Relaxed structures: CaMgSi

Films of CaMgSi with (11-20) faces were cut to different thicknesses. Each has the bulk's composition, and bare surfaces. Indices refer to the conventional cell of the ordered crystal (P-6m2). The in-plane lattice was held at the bulk's, and all atoms relaxed.

CaMgSi (P-6m2), relaxed in PBEsol (VASP):
{"group": "P-6m2", "cell": {"a": 4.574, "c": 3.777}, "sites": [["Ca", "1a", 0, 0, 0], ["Mg", "1f", "2/3", "1/3", 0.5], ["Si", "1d", "1/3", "2/3", 0.5]]}

The (11-20) surface of CaMgSi (P-6m2), 4.6 Å film, relaxed in PBEsol (VASP):
6
Lattice="7.9216 0 0 0 3.7767 0 0 0 15.2846" pbc="T T F"
Mg 6.803 1.888 6.097
Ca 3.709 0 6.583
Si 1.37 1.888 6.966
Si 5.331 1.888 8.319
Ca 7.67 0 8.701
Mg 2.842 1.888 9.187

The (11-20) surface of CaMgSi (P-6m2), 6.9 Å film, relaxed in PBEsol (VASP):
9
Lattice="7.9216 0 0 0 3.7767 0 0 0 17.5692" pbc="T T F"
Ca 3.72 0 6.322
Mg 6.702 1.888 6.275
Si 1.395 1.888 6.522
Ca 0.022 0 8.785
Mg 2.681 1.888 8.785
Si 5.349 1.888 8.785
Si 1.395 1.888 11.047
Ca 3.72 0 11.247
Mg 6.702 1.888 11.294

The (11-20) surface of CaMgSi (P-6m2), 9.1 Å film, relaxed in PBEsol (VASP):
12
Lattice="7.9216 0 0 0 3.7767 0 0 0 19.8537" pbc="T T F"
Mg 6.724 1.888 6.04
Ca 3.771 0 6.426
Si 1.412 1.888 6.606
Ca 7.872 0 8.582
Si 5.306 1.888 8.585
Mg 2.64 1.888 8.912
Mg 6.601 1.888 10.942
Ca 3.911 0 11.272
Si 1.346 1.888 11.268
Si 5.373 1.888 13.248
Ca 7.732 0 13.428
Mg 2.763 1.888 13.814

The (11-20) surface of CaMgSi (P-6m2), 11.4 Å film, relaxed in PBEsol (VASP):
15
Lattice="7.9216 0 0 0 3.7767 0 0 0 22.1383" pbc="T T F"
Mg 6.697 1.888 6.133
Ca 3.746 0 6.359
Si 1.392 1.888 6.535
Ca 7.897 0 8.668
Si 5.318 1.888 8.693
Mg 2.654 1.888 8.793
Ca 3.98 0 11.069
Si 1.336 1.888 11.069
Mg 6.611 1.888 11.069
Mg 2.654 1.888 13.345
Si 5.318 1.888 13.445
Ca 7.897 0 13.47
Si 1.392 1.888 15.604
Ca 3.746 0 15.78
Mg 6.697 1.888 16.005
